Relaxed structures: NbCo4Al5

In NbCo4Al5, every Al atom was replaced by Ti, Ge, Ru or Ag. Each began in the structure of NbCo4Al5, and the atoms and the lattice relaxed within its symmetry.

NbCo4Al5 (P4/mmm), relaxed in PBEsol (GPAW):
{"group": "P4/mmm", "cell": {"a": 2.832, "c": 15.357}, "sites": [["Al", "1d", 0.5, 0.5, 0.5], ["Al", "2h", 0.5, 0.5, 0.1316], ["Al", "2h", 0.5, 0.5, 0.3153], ["Co", "2g", 0, 0, 0.2227], ["Co", "2g", 0, 0, 0.4079], ["Nb", "1a", 0, 0, 0]]}

NbCo4Ti5 (P4/mmm), held on the lattice of NbCo4Al5, spin-polarized, relaxed in PBEsol (GPAW):
{"group": "P4/mmm", "cell": {"a": 2.832, "c": 15.356}, "sites": [["Co", "2g", 0, 0, 0.217], ["Co", "2g", 0, 0, 0.4045], ["Nb", "1a", 0, 0, 0], ["Ti", "1d", 0.5, 0.5, 0.5], ["Ti", "2h", 0.5, 0.5, 0.1234], ["Ti", "2h", 0.5, 0.5, 0.3111]]}
